Relaxed structures: ZnSb2Te

In ZnSb2Te, one Te atom in 7 was replaced by Se, Br or I. All runs used one cell of 28 atoms, in which the atoms and the lattice relaxed.

ZnSb2Te (R3m), relaxed in r2SCAN+D4 (our DFT code):
{"group": "R3m", "cell": {"a": 4.245, "c": 24.087}, "sites": [["Sb", "3a", 0, 0, 0.1567], ["Sb", "3a", 0, 0, 0.8869], ["Te", "3a", 0, 0, 0.3691], ["Zn", "3a", 0, 0, 0.9994]]}

ZnSb2Te (R3m), relaxed in HSE06+D3(BJ) (our DFT code):
{"group": "R3m", "cell": {"a": 4.189, "c": 23.204}, "sites": [["Sb", "3a", 0, 0, 0.1534], ["Sb", "3a", 0, 0, 0.8853], ["Te", "3a", 0, 0, 0.3738], ["Zn", "3a", 0, 0, 0.9997]]}

ZnSb2Te (R3m), relaxed in LDA (CP2K):
{"group": "R3m", "cell": {"a": 4.211, "c": 23.352}, "sites": [["Sb", "3a", 0, 0, 0.1138], ["Sb", "3a", 0, 0, 0.8456], ["Te", "3a", 0, 0, 0.6279], ["Zn", "3a", 0, 0, 0.0004]]}

Se substituting for Te in ZnSb2Te (R3m), 1 in 7, relaxed in r2SCAN+D3(BJ) (our DFT code):
{"group": "R3", "cell": {"a": 11.142, "c": 23.996}, "sites": [["Sb", "3a", 0, 0, 0.1725], ["Sb", "3a", 0, 0, 0.4399], ["Sb", "9b", 0.0479, 0.2388, 0.1088], ["Sb", "9b", 0.0482, 0.2392, 0.8406], ["Sb", "9b", 0.1426, 0.7119, 0.172], ["Sb", "9b", 0.145, 0.7141, 0.4425], ["Se", "3a", 0, 0, 0.6496], ["Te", "9b", 0.0529, 0.2419, 0.3214], ["Te", "9b", 0.1431, 0.7187, 0.6558], ["Zn", "3a", 0, 0, 0.285], ["Zn", "9b", 0.0518, 0.2402, 0.9531], ["Zn", "9b", 0.1521, 0.7096, 0.2853]]}

Se substituting for Te in ZnSb2Te (R3m), 1 in 7, relaxed in rVV10 (our DFT code):
{"group": "R3", "cell": {"a": 11.382, "c": 24.214}, "sites": [["Sb", "3a", 0, 0, 0.2752], ["Sb", "3a", 0, 0, 0.5426], ["Sb", "9b", 0.0454, 0.8094, 0.2095], ["Sb", "9b", 0.0476, 0.8113, 0.9396], ["Sb", "9b", 0.1426, 0.4276, 0.5414], ["Sb", "9b", 0.1426, 0.4278, 0.2732], ["Se", "3a", 0, 0, 0.062], ["Te", "9b", 0.0521, 0.8099, 0.7238], ["Te", "9b", 0.1441, 0.4248, 0.0582], ["Zn", "3a", 0, 0, 0.429], ["Zn", "9b", 0.0429, 0.8189, 0.095], ["Zn", "9b", 0.1449, 0.4265, 0.4278]]}

Se substituting for Te in ZnSb2Te (R3m), 1 in 7, relaxed in BEEF-vdW (VASP):
{"group": "R3", "cell": {"a": 11.388, "c": 24.84}, "sites": [["Sb", "3a", 0, 0, 0.1721], ["Sb", "3a", 0, 0, 0.441], ["Sb", "9b", 0.048, 0.2388, 0.1096], ["Sb", "9b", 0.0483, 0.2391, 0.84], ["Sb", "9b", 0.1431, 0.7124, 0.1719], ["Sb", "9b", 0.1444, 0.7143, 0.4434], ["Se", "3a", 0, 0, 0.6494], ["Te", "9b", 0.0523, 0.2415, 0.3208], ["Te", "9b", 0.1434, 0.719, 0.655], ["Zn", "3a", 0, 0, 0.2847], ["Zn", "9b", 0.0521, 0.2403, 0.9529], ["Zn", "9b", 0.1521, 0.7101, 0.2858]]}

Se substituting for Te in ZnSb2Te (R3m), 1 in 7, relaxed in r2SCAN+D4 (our DFT code):
{"group": "R3", "cell": {"a": 11.161, "c": 24.132}, "sites": [["Sb", "3a", 0, 0, 0.0298], ["Sb", "3a", 0, 0, 0.2975], ["Sb", "9b", 0.0478, 0.2387, 0.9663], ["Sb", "9b", 0.0482, 0.2392, 0.6979], ["Sb", "9b", 0.1427, 0.7121, 0.0292], ["Sb", "9b", 0.1449, 0.7141, 0.3002], ["Se", "3a", 0, 0, 0.5061], ["Te", "9b", 0.0529, 0.2419, 0.178], ["Te", "9b", 0.1431, 0.7187, 0.5124], ["Zn", "3a", 0, 0, 0.1421], ["Zn", "9b", 0.0517, 0.2402, 0.8102], ["Zn", "9b", 0.152, 0.7098, 0.1425]]}

Se substituting for Te in ZnSb2Te (R3m), 1 in 7, relaxed in HSE06+D3(BJ) (our DFT code):
{"group": "R3", "cell": {"a": 11.019, "c": 23.222}, "sites": [["Sb", "3a", 0, 0, 0.5632], ["Sb", "3a", 0, 0, 0.8294], ["Sb", "9b", 0.0446, 0.8088, 0.4962], ["Sb", "9b", 0.0472, 0.812, 0.2269], ["Sb", "9b", 0.1419, 0.4271, 0.8273], ["Sb", "9b", 0.1424, 0.4272, 0.561], ["Se", "3a", 0, 0, 0.3452], ["Te", "9b", 0.0517, 0.8095, 0.0067], ["Te", "9b", 0.145, 0.4247, 0.3415], ["Zn", "3a", 0, 0, 0.7153], ["Zn", "9b", 0.0423, 0.8191, 0.3811], ["Zn", "9b", 0.1447, 0.4262, 0.7132]]}

Se substituting for Te in ZnSb2Te (R3m), 1 in 7, relaxed in LDA (CP2K):
{"group": "R3", "cell": {"a": 11.072, "c": 23.372}, "sites": [["Sb", "3a", 0, 0, 0.2762], ["Sb", "3a", 0, 0, 0.5426], ["Sb", "9b", 0.0452, 0.8093, 0.2094], ["Sb", "9b", 0.0475, 0.8115, 0.9404], ["Sb", "9b", 0.1423, 0.4274, 0.541], ["Sb", "9b", 0.1424, 0.4276, 0.2743], ["Se", "3a", 0, 0, 0.0613], ["Te", "9b", 0.0519, 0.8097, 0.7228], ["Te", "9b", 0.1444, 0.4247, 0.0573], ["Zn", "3a", 0, 0, 0.4293], ["Zn", "9b", 0.0427, 0.8193, 0.0953], ["Zn", "9b", 0.1447, 0.4264, 0.4278]]}

Br substituting for Te in ZnSb2Te (R3m), 1 in 7, relaxed in r2SCAN+D3(BJ) (our DFT code):
{"group": "R3", "cell": {"a": 11.134, "c": 24.445}, "sites": [["Br", "3a", 0, 0, 0.0769], ["Sb", "3a", 0, 0, 0.2747], ["Sb", "3a", 0, 0, 0.5379], ["Sb", "9b", 0.0432, 0.8071, 0.212], ["Sb", "9b", 0.0447, 0.8219, 0.9365], ["Sb", "9b", 0.142, 0.4271, 0.5371], ["Sb", "9b", 0.1423, 0.4322, 0.2687], ["Te", "9b", 0.0526, 0.8089, 0.7241], ["Te", "9b", 0.1426, 0.4238, 0.0578], ["Zn", "3a", 0, 0, 0.4268], ["Zn", "9b", 0.049, 0.8007, 0.1031], ["Zn", "9b", 0.146, 0.4277, 0.4268]]}

Br substituting for Te in ZnSb2Te (R3m), 1 in 7, relaxed in rVV10 (our DFT code):
{"group": "R3", "cell": {"a": 11.393, "c": 24.499}, "sites": [["Br", "3a", 0, 0, 0.3602], ["Sb", "3a", 0, 0, 0.5617], ["Sb", "3a", 0, 0, 0.8251], ["Sb", "9b", 0.0428, 0.806, 0.4983], ["Sb", "9b", 0.0447, 0.819, 0.2243], ["Sb", "9b", 0.1418, 0.4276, 0.8245], ["Sb", "9b", 0.1425, 0.4313, 0.5565], ["Te", "9b", 0.0517, 0.8095, 0.0073], ["Te", "9b", 0.1423, 0.4244, 0.3413], ["Zn", "3a", 0, 0, 0.7122], ["Zn", "9b", 0.0488, 0.7985, 0.3874], ["Zn", "9b", 0.1456, 0.4281, 0.7123]]}

Br substituting for Te in ZnSb2Te (R3m), 1 in 7, relaxed in BEEF-vdW (VASP):
{"group": "R3", "cell": {"a": 11.403, "c": 25.29}, "sites": [["Br", "3a", 0, 0, 0.6356], ["Sb", "3a", 0, 0, 0.1766], ["Sb", "3a", 0, 0, 0.4413], ["Sb", "9b", 0.0419, 0.2328, 0.1131], ["Sb", "9b", 0.0477, 0.2387, 0.8432], ["Sb", "9b", 0.14, 0.7111, 0.1687], ["Sb", "9b", 0.1532, 0.7113, 0.4455], ["Te", "9b", 0.051, 0.2427, 0.3229], ["Te", "9b", 0.1422, 0.7185, 0.6564], ["Zn", "3a", 0, 0, 0.2889], ["Zn", "9b", 0.0508, 0.238, 0.954], ["Zn", "9b", 0.1304, 0.7168, 0.2773]]}

Br substituting for Te in ZnSb2Te (R3m), 1 in 7, relaxed in r2SCAN+D4 (our DFT code):
{"group": "R3", "cell": {"a": 11.154, "c": 24.602}, "sites": [["Br", "3a", 0, 0, 0.0774], ["Sb", "3a", 0, 0, 0.2742], ["Sb", "3a", 0, 0, 0.5377], ["Sb", "9b", 0.0435, 0.8074, 0.2119], ["Sb", "9b", 0.0447, 0.8216, 0.9358], ["Sb", "9b", 0.1421, 0.4273, 0.537], ["Sb", "9b", 0.1422, 0.4324, 0.2681], ["Te", "9b", 0.0527, 0.809, 0.7248], ["Te", "9b", 0.1426, 0.4238, 0.0585], ["Zn", "3a", 0, 0, 0.4268], ["Zn", "9b", 0.0489, 0.8006, 0.1032], ["Zn", "9b", 0.1461, 0.4277, 0.427]]}

Br substituting for Te in ZnSb2Te (R3m), 1 in 7, relaxed in LDA (CP2K):
{"group": "R3", "cell": {"a": 11.055, "c": 23.765}, "sites": [["Br", "3a", 0, 0, 0.6397], ["Sb", "3a", 0, 0, 0.1751], ["Sb", "3a", 0, 0, 0.4374], ["Sb", "9b", 0.0453, 0.236, 0.1095], ["Sb", "9b", 0.048, 0.2399, 0.8427], ["Sb", "9b", 0.1395, 0.7092, 0.1688], ["Sb", "9b", 0.1535, 0.7116, 0.4419], ["Te", "9b", 0.0516, 0.2423, 0.3259], ["Te", "9b", 0.1428, 0.719, 0.6597], ["Zn", "3a", 0, 0, 0.2871], ["Zn", "9b", 0.0514, 0.2391, 0.9541], ["Zn", "9b", 0.1346, 0.7152, 0.2793]]}

I substituting for Te in ZnSb2Te (R3m), 1 in 7, relaxed in r2SCAN+D3(BJ) (our DFT code):
{"group": "R3", "cell": {"a": 11.193, "c": 24.474}, "sites": [["I", "3a", 0, 0, 0.0723], ["Sb", "3a", 0, 0, 0.2731], ["Sb", "3a", 0, 0, 0.5384], ["Sb", "9b", 0.0448, 0.8183, 0.9359], ["Sb", "9b", 0.0456, 0.807, 0.2117], ["Sb", "9b", 0.1418, 0.4277, 0.5378], ["Sb", "9b", 0.142, 0.4331, 0.269], ["Te", "9b", 0.0485, 0.8086, 0.7246], ["Te", "9b", 0.1422, 0.4268, 0.058], ["Zn", "3a", 0, 0, 0.4273], ["Zn", "9b", 0.0518, 0.7926, 0.1032], ["Zn", "9b", 0.1438, 0.4293, 0.4277]]}

I substituting for Te in ZnSb2Te (R3m), 1 in 7, relaxed in rVV10 (our DFT code):
{"group": "R3", "cell": {"a": 11.45, "c": 24.511}, "sites": [["I", "3a", 0, 0, 0.6451], ["Sb", "3a", 0, 0, 0.1743], ["Sb", "3a", 0, 0, 0.4396], ["Sb", "9b", 0.0439, 0.2349, 0.1097], ["Sb", "9b", 0.0469, 0.2384, 0.8412], ["Sb", "9b", 0.1401, 0.7124, 0.169], ["Sb", "9b", 0.1484, 0.7119, 0.4427], ["Te", "9b", 0.0475, 0.239, 0.3254], ["Te", "9b", 0.1429, 0.7144, 0.659], ["Zn", "3a", 0, 0, 0.2873], ["Zn", "9b", 0.0474, 0.2372, 0.9533], ["Zn", "9b", 0.1237, 0.7187, 0.2794]]}

I substituting for Te in ZnSb2Te (R3m), 1 in 7, relaxed in BEEF-vdW (VASP):
{"group": "R3", "cell": {"a": 11.46, "c": 25.275}, "sites": [["I", "3a", 0, 0, 0.6419], ["Sb", "3a", 0, 0, 0.176], ["Sb", "3a", 0, 0, 0.4427], ["Sb", "9b", 0.0416, 0.2326, 0.1127], ["Sb", "9b", 0.0471, 0.2381, 0.8423], ["Sb", "9b", 0.1399, 0.713, 0.1691], ["Sb", "9b", 0.1505, 0.7116, 0.4455], ["Te", "9b", 0.0481, 0.2402, 0.3227], ["Te", "9b", 0.1421, 0.7146, 0.656], ["Zn", "3a", 0, 0, 0.2886], ["Zn", "9b", 0.0474, 0.2366, 0.953], ["Zn", "9b", 0.1235, 0.7191, 0.2775]]}

I substituting for Te in ZnSb2Te (R3m), 1 in 7, relaxed in r2SCAN+D4 (our DFT code):
{"group": "R3", "cell": {"a": 11.215, "c": 24.622}, "sites": [["I", "3a", 0, 0, 0.4988], ["Sb", "3a", 0, 0, 0.0333], ["Sb", "3a", 0, 0, 0.2989], ["Sb", "9b", 0.042, 0.2335, 0.9697], ["Sb", "9b", 0.0473, 0.2387, 0.7004], ["Sb", "9b", 0.1404, 0.7125, 0.0265], ["Sb", "9b", 0.1516, 0.7114, 0.3027], ["Te", "9b", 0.0488, 0.2399, 0.1795], ["Te", "9b", 0.142, 0.7152, 0.5129], ["Zn", "3a", 0, 0, 0.1442], ["Zn", "9b", 0.0481, 0.2375, 0.8103], ["Zn", "9b", 0.126, 0.7185, 0.1347]]}

I substituting for Te in ZnSb2Te (R3m), 1 in 7, relaxed in LDA (CP2K):
{"group": "R3", "cell": {"a": 11.124, "c": 23.738}, "sites": [["I", "3a", 0, 0, 0.3549], ["Sb", "3a", 0, 0, 0.5611], ["Sb", "3a", 0, 0, 0.8256], ["Sb", "9b", 0.0456, 0.8069, 0.4973], ["Sb", "9b", 0.0458, 0.8152, 0.2242], ["Sb", "9b", 0.1417, 0.4275, 0.825], ["Sb", "9b", 0.1425, 0.4314, 0.5576], ["Te", "9b", 0.0484, 0.8099, 0.0073], ["Te", "9b", 0.1422, 0.4278, 0.3409], ["Zn", "3a", 0, 0, 0.7135], ["Zn", "9b", 0.0515, 0.7922, 0.3872], ["Zn", "9b", 0.1438, 0.429, 0.7136]]}
